Relaxed structures: HgZn5SeTe5

One point defect at a time was put into HgZn5SeTe5: Zn vacancy (site 1 of 5); Te vacancy (site 2 of 5); Se interstitial. The perfect cell has 36 atoms. Its lattice was held, and the atoms relaxed.

HgZn5SeTe5 (Cm), relaxed in r2SCAN:
{"group": "Cm", "cell": {"a": 16.043, "b": 4.316, "c": 10.316, "beta": 105.8}, "sites": [["Hg", "2a", 0.2816, 0, 0.0628], ["Se", "2a", 0.2357, 0.5, 0.5975], ["Te", "2a", 0.0178, 0, 0.6518], ["Te", "2a", 0.0694, 0, 0.2662], ["Te", "2a", 0.171, 0.5, 0.9765], ["Te", "2a", 0.3487, 0, 0.3416], ["Te", "2a", 0.4048, 0, 0.9168], ["Zn", "2a", 0.0534, 0.5, 0.1094], ["Zn", "2a", 0.1169, 0.5, 0.712], ["Zn", "2a", 0.2204, 0, 0.4605], ["Zn", "2a", 0.3839, 0.5, 0.7625], ["Zn", "2a", 0.4465, 0.5, 0.3924]]}

HgZn5SeTe5 (Cm), relaxed in PBEsol:
{"group": "Cm", "cell": {"a": 15.914, "b": 4.285, "c": 10.227, "beta": 105.79}, "sites": [["Hg", "2a", 0.2812, 0, 0.0627], ["Se", "2a", 0.2358, 0.5, 0.5971], ["Te", "2a", 0.0178, 0, 0.6522], ["Te", "2a", 0.0696, 0, 0.2662], ["Te", "2a", 0.1709, 0.5, 0.9764], ["Te", "2a", 0.3489, 0, 0.3416], ["Te", "2a", 0.4048, 0, 0.9171], ["Zn", "2a", 0.0532, 0.5, 0.1098], ["Zn", "2a", 0.1169, 0.5, 0.7117], ["Zn", "2a", 0.2205, 0, 0.4605], ["Zn", "2a", 0.3839, 0.5, 0.7627], ["Zn", "2a", 0.4465, 0.5, 0.3922]]}

HgZn5SeTe5 (Cm), relaxed in r2SCAN+D3(BJ):
{"group": "Cm", "cell": {"a": 15.947, "b": 4.289, "c": 10.254, "beta": 105.85}, "sites": [["Hg", "2a", 0.2821, 0, 0.0633], ["Se", "2a", 0.2356, 0.5, 0.5972], ["Te", "2a", 0.0179, 0, 0.652], ["Te", "2a", 0.0693, 0, 0.266], ["Te", "2a", 0.171, 0.5, 0.9766], ["Te", "2a", 0.3486, 0, 0.3424], ["Te", "2a", 0.4048, 0, 0.9164], ["Zn", "2a", 0.0533, 0.5, 0.1093], ["Zn", "2a", 0.1171, 0.5, 0.7121], ["Zn", "2a", 0.22, 0, 0.4606], ["Zn", "2a", 0.3839, 0.5, 0.7619], ["Zn", "2a", 0.4465, 0.5, 0.3922]]}

A neutral Zn vacancy (site 1 of 5) in HgZn5SeTe5 (Cm), 36-atom cell, relaxed in r2SCAN:
35
Lattice="-2.8167 0 9.9239 -8.0214 -6.4747 -0.0062 8.0214 -6.4747 0.0062" pbc="T T T"
Hg 4.286 -8.49 0.542
Hg 4.286 -4.459 0.542
Hg -3.506 -6.475 0.59
Zn 0.548 -10.738 1.161
Zn 0.548 -2.212 1.161
Te 0.392 -8.544 2.602
Te -7.65 -6.475 2.647
Te 0.392 -4.406 2.602
Te -3.405 -10.787 3.346
Te -3.405 -2.162 3.346
Te -3.362 -6.475 3.392
Zn -1.89 -8.662 3.851
Zn 6.031 -6.475 3.881
Zn -1.89 -4.288 3.851
Zn 2.19 -8.649 4.54
Zn 2.19 -4.3 4.54
Zn -5.767 -6.475 4.578
Se -5.932 -8.629 5.934
Se 2.104 -6.475 5.941
Se -5.932 -4.32 5.934
Te -1.558 -8.63 6.469
Te -9.583 -6.475 6.457
Te -1.558 -4.32 6.469
Zn -0.136 -10.788 7.081
Zn -0.074 -6.475 7.149
Zn -0.136 -2.161 7.081
Zn -4.04 -8.587 7.577
Zn 4.003 -6.475 7.576
Zn -4.04 -4.363 7.577
Te -4.103 -10.786 9.115
Te -3.955 -6.475 9.132
Te -4.103 -2.164 9.115
Te -8.01 -8.615 9.714
Te -8.01 -4.335 9.714
Te -0.314 -6.475 9.766

A neutral Zn vacancy (site 1 of 5) in HgZn5SeTe5 (Cm), 36-atom cell, relaxed in PBEsol:
35
Lattice="-2.7922 0 9.8379 -7.957 -6.4273 -0.0077 7.957 -6.4273 0.0077" pbc="T T T"
Hg 4.24 -8.422 0.536
Hg 4.24 -4.433 0.536
Hg -3.487 -6.427 0.573
Zn 0.539 -10.652 1.16
Zn 0.539 -2.203 1.16
Te 0.403 -8.437 2.549
Te 0.403 -4.417 2.549
Te -7.585 -6.427 2.622
Te -3.374 -10.705 3.314
Te -3.374 -2.15 3.314
Te -3.333 -6.427 3.357
Zn -1.863 -8.591 3.803
Zn 5.984 -6.427 3.846
Zn -1.863 -4.263 3.803
Zn 2.171 -8.583 4.499
Zn -5.72 -6.427 4.538
Zn 2.171 -4.272 4.499
Se -5.879 -8.567 5.88
Se 2.086 -6.427 5.892
Se -5.879 -4.288 5.88
Te -1.546 -8.563 6.41
Te -9.505 -6.427 6.403
Te -1.546 -4.292 6.41
Zn -0.134 -10.706 7.019
Zn -0.134 -2.149 7.019
Zn -0.077 -6.427 7.102
Zn -4.004 -8.518 7.521
Zn 3.974 -6.427 7.514
Zn -4.004 -4.337 7.521
Te -4.072 -10.706 9.042
Te -4.072 -2.148 9.042
Te -3.888 -6.427 9.09
Te -7.945 -8.553 9.63
Te -7.945 -4.301 9.63
Te -0.355 -6.427 9.708

A neutral Zn vacancy (site 1 of 5) in HgZn5SeTe5 (Cm), 36-atom cell, relaxed in r2SCAN+D3(BJ):
35
Lattice="-2.804 0 9.8633 -7.9737 -6.433 -0.003 7.9737 -6.433 0.003" pbc="T T T"
Hg 4.267 -8.423 0.538
Hg 4.267 -4.443 0.538
Hg -3.48 -6.433 0.59
Zn 0.544 -10.662 1.155
Zn 0.544 -2.204 1.155
Te 0.391 -8.463 2.569
Te -7.607 -6.433 2.63
Te 0.391 -4.403 2.569
Te -3.388 -10.715 3.332
Te -3.388 -2.151 3.332
Te -3.352 -6.433 3.379
Zn -1.877 -8.601 3.821
Zn -1.877 -4.265 3.821
Zn 5.995 -6.433 3.852
Zn 2.169 -8.589 4.51
Zn 2.169 -4.277 4.51
Zn -5.743 -6.433 4.554
Se -5.9 -8.575 5.896
Se 2.085 -6.433 5.906
Se -5.9 -4.291 5.896
Te -1.551 -8.573 6.427
Te -9.526 -6.433 6.423
Te -1.551 -4.293 6.427
Zn -0.136 -10.717 7.039
Zn -0.136 -2.149 7.039
Zn -0.08 -6.433 7.114
Zn -4.018 -8.527 7.529
Zn 3.98 -6.433 7.523
Zn -4.018 -4.339 7.529
Te -4.08 -10.715 9.058
Te -3.92 -6.433 9.09
Te -4.08 -2.151 9.058
Te -7.964 -8.561 9.66
Te -0.341 -6.433 9.721
Te -7.964 -4.305 9.66

A neutral Te vacancy (site 2 of 5) in HgZn5SeTe5 (Cm), 36-atom cell, relaxed in r2SCAN:
35
Lattice="-2.8167 0 9.9239 -8.0214 -6.4747 -0.0062 8.0214 -6.4747 0.0062" pbc="T T T"
Hg 4.31 -8.633 0.544
Hg -3.719 -6.441 0.771
Hg 4.302 -4.35 0.777
Zn 0.574 -10.729 1.078
Zn 0.574 -6.537 1.078
Zn 0.561 -2.158 1.052
Te -7.635 -6.454 2.583
Te 0.387 -4.337 2.589
Te 0.327 -8.633 2.695
Te -3.311 -2.158 3.292
Te -3.26 -10.64 3.52
Te -3.26 -6.626 3.52
Zn 6.044 -6.426 3.838
Zn -1.977 -4.365 3.832
Zn 2.331 -8.633 4.429
Zn -5.716 -6.4 4.477
Zn 2.306 -4.391 4.483
Zn -1.277 -8.633 5.046
Se -6.049 -8.633 5.824
Se -5.92 -4.266 5.849
Se 2.101 -6.526 5.855
Te -9.587 -6.398 6.417
Te -1.566 -4.393 6.423
Zn -0.182 -10.579 6.87
Zn -0.182 -6.687 6.87
Zn -0.21 -2.158 7.042
Zn 3.994 -6.478 7.508
Zn -4.028 -4.313 7.502
Zn -4.724 -8.633 7.833
Te -4.093 -2.158 9.045
Te -4.152 -10.817 9.095
Te -4.152 -6.449 9.095
Te -0.044 -10.772 9.549
Te -0.044 -6.494 9.549
Te -7.996 -8.633 9.67

A neutral Te vacancy (site 2 of 5) in HgZn5SeTe5 (Cm), 36-atom cell, relaxed in PBEsol:
35
Lattice="-2.7922 0 9.8379 -7.957 -6.4273 -0.0077 7.957 -6.4273 0.0077" pbc="T T T"
Hg 4.257 -8.57 0.539
Hg -3.674 -6.396 0.751
Hg 4.283 -4.316 0.759
Zn 0.588 -10.652 1.072
Zn 0.588 -6.487 1.072
Zn 0.551 -2.142 1.056
Te -7.556 -6.405 2.569
Te 0.401 -4.307 2.577
Te 0.326 -8.57 2.674
Te -3.268 -2.142 3.262
Te -3.209 -10.543 3.503
Te -3.209 -6.597 3.503
Zn 6.013 -6.38 3.823
Zn -1.944 -4.332 3.816
Zn 2.325 -8.57 4.397
Zn -5.661 -6.357 4.459
Zn 2.296 -4.355 4.466
Zn -1.368 -8.57 4.892
Se -6 -8.57 5.776
Se 2.075 -6.485 5.806
Se -5.882 -4.227 5.798
Te -9.502 -6.328 6.381
Te -1.545 -4.384 6.389
Zn -0.233 -10.388 6.764
Zn -0.233 -6.751 6.764
Zn -0.215 -2.142 6.99
Zn 3.959 -6.442 7.437
Zn -3.998 -4.271 7.43
Zn -4.692 -8.57 7.789
Te -4.104 -10.751 9.027
Te -4.104 -6.389 9.027
Te -4.06 -2.142 8.977
Te -0.037 -10.701 9.448
Te -0.037 -6.439 9.448
Te -7.927 -8.57 9.601

A neutral Te vacancy (site 2 of 5) in HgZn5SeTe5 (Cm), 36-atom cell, relaxed in r2SCAN+D3(BJ):
35
Lattice="-2.804 0 9.8633 -7.9737 -6.433 -0.003 7.9737 -6.433 0.003" pbc="T T T"
Hg 4.282 -8.577 0.551
Hg -3.675 -6.398 0.764
Hg 4.299 -4.324 0.767
Zn 0.591 -10.658 1.068
Zn 0.591 -6.497 1.068
Zn 0.558 -2.144 1.054
Te -7.574 -6.409 2.576
Te 0.399 -4.312 2.579
Te 0.328 -8.577 2.681
Te -3.28 -2.144 3.286
Te -3.231 -10.567 3.523
Te -3.231 -6.588 3.523
Zn 6.032 -6.39 3.835
Zn -1.942 -4.332 3.832
Zn 2.325 -8.577 4.414
Zn -5.69 -6.357 4.48
Zn 2.284 -4.364 4.483
Zn -1.406 -8.577 4.881
Se -6.014 -8.577 5.795
Se 2.068 -6.494 5.827
Se -5.906 -4.228 5.824
Te -9.516 -6.329 6.404
Te -1.543 -4.393 6.407
Zn -0.25 -10.365 6.781
Zn -0.25 -6.79 6.781
Zn -0.216 -2.144 7.008
Zn 3.969 -6.449 7.446
Zn -4.005 -4.273 7.443
Zn -4.684 -8.577 7.791
Te -4.115 -10.756 9.038
Te -4.115 -6.399 9.038
Te -4.068 -2.144 8.996
Te -0.042 -10.701 9.467
Te -0.042 -6.454 9.467
Te -7.946 -8.577 9.627

A neutral Se interstitial in HgZn5SeTe5 (Cm), 36-atom cell, relaxed in r2SCAN:
37
Lattice="-2.8167 0 9.9239 -8.0214 -6.4747 -0.0062 8.0214 -6.4747 0.0062" pbc="T T T"
Hg 4.324 -4.445 0.424
Hg 4.412 -8.601 0.57
Hg -3.677 -6.505 0.574
Zn 0.56 -2.148 1.037
Zn 0.539 -6.429 1.121
Zn 0.68 -10.745 1.205
Te 0.356 -8.596 2.639
Te -7.632 -6.481 2.626
Te 0.369 -4.266 2.642
Te -3.376 -10.787 3.196
Te -3.377 -6.47 3.339
Te -3.388 -2.134 3.352
Zn -1.993 -8.656 3.809
Zn 6.047 -6.424 3.866
Zn -1.977 -4.3 3.853
Zn 2.244 -8.874 4.427
Zn 2.339 -4.065 4.415
Zn -5.76 -6.478 4.536
Se -5.919 -8.523 5.913
Se -5.902 -4.426 5.904
Se 1.544 -7.544 6.328
Te -1.823 -8.901 6.398
Te -9.447 -6.526 6.402
Te -1.573 -4.359 6.426
Se 2.454 -5.403 6.453
Zn -0.094 -2.238 7.044
Zn -0.095 -10.834 7.061
Zn -0.628 -6.712 7.074
Zn -4.005 -4.245 7.54
Zn -4.126 -8.607 7.639
Zn 4.388 -6.228 7.75
Te -4.055 -2.048 9.046
Te -4.092 -6.399 9.096
Te -3.977 -10.646 9.313
Te -8.004 -8.668 9.649
Te -0.104 -6.552 9.649
Te -7.974 -4.303 9.676

A neutral Se interstitial in HgZn5SeTe5 (Cm), 36-atom cell, relaxed in PBEsol:
37
Lattice="-2.7922 0 9.8379 -7.957 -6.4273 -0.0077 7.957 -6.4273 0.0077" pbc="T T T"
Hg 4.277 -4.424 0.426
Hg 4.377 -8.545 0.556
Hg -3.644 -6.46 0.56
Zn 0.554 -2.123 1.021
Zn 0.535 -6.371 1.109
Zn 0.681 -10.655 1.209
Te 0.356 -8.513 2.622
Te -7.564 -6.431 2.6
Te 0.369 -4.225 2.611
Te -3.35 -10.715 3.169
Te -3.35 -6.422 3.306
Te -3.352 -2.116 3.311
Zn -1.981 -8.593 3.769
Zn 6.006 -6.379 3.828
Zn -1.96 -4.268 3.811
Zn 2.235 -8.782 4.391
Zn 2.315 -4.061 4.382
Zn -5.712 -6.432 4.497
Se -5.847 -4.382 5.847
Se -5.869 -8.474 5.86
Te -1.819 -8.86 6.339
Se 1.56 -7.532 6.339
Te -9.363 -6.482 6.342
Se 2.38 -5.335 6.449
Te -1.556 -4.336 6.366
Zn -0.086 -10.753 6.996
Zn -0.627 -6.682 6.992
Zn -0.093 -2.233 6.982
Zn -3.967 -4.201 7.472
Zn -4.1 -8.544 7.581
Zn 4.352 -6.159 7.668
Te -4.051 -6.343 9.012
Te -4.019 -2.016 8.955
Te -3.946 -10.562 9.245
Te -7.933 -8.61 9.565
Te -0.103 -6.517 9.551
Te -7.909 -4.275 9.59

A neutral Se interstitial in HgZn5SeTe5 (Cm), 36-atom cell, relaxed in r2SCAN+D3(BJ):
37
Lattice="-2.804 0 9.8633 -7.9737 -6.433 -0.003 7.9737 -6.433 0.003" pbc="T T T"
Hg 4.302 -4.45 0.403
Hg 4.404 -8.555 0.571
Hg -3.65 -6.478 0.572
Zn 0.561 -2.13 1.028
Zn 0.53 -6.381 1.116
Zn 0.692 -10.669 1.209
Te 0.351 -8.528 2.63
Te -7.588 -6.437 2.611
Te 0.362 -4.233 2.624
Te -3.368 -10.721 3.169
Te -3.362 -6.426 3.323
Te -3.368 -2.112 3.339
Zn -1.989 -8.603 3.78
Zn 6.012 -6.373 3.839
Zn -1.969 -4.27 3.827
Zn 2.232 -8.806 4.4
Zn 2.317 -4.044 4.386
Zn -5.73 -6.435 4.507
Se -5.889 -8.467 5.877
Se -5.869 -4.395 5.866
Se 1.543 -7.507 6.311
Te -1.826 -8.86 6.354
Te -9.392 -6.486 6.366
Se 2.414 -5.353 6.429
Te -1.564 -4.336 6.385
Zn -0.093 -10.763 7.016
Zn -0.635 -6.682 7.02
Zn -0.096 -2.229 7
Zn -3.983 -4.205 7.488
Zn -4.111 -8.544 7.596
Zn 4.36 -6.169 7.697
Te -4.07 -6.345 9.037
Te -4.027 -2.023 8.984
Te -3.948 -10.564 9.268
Te -7.956 -8.628 9.593
Te -0.118 -6.534 9.584
Te -7.925 -4.28 9.619
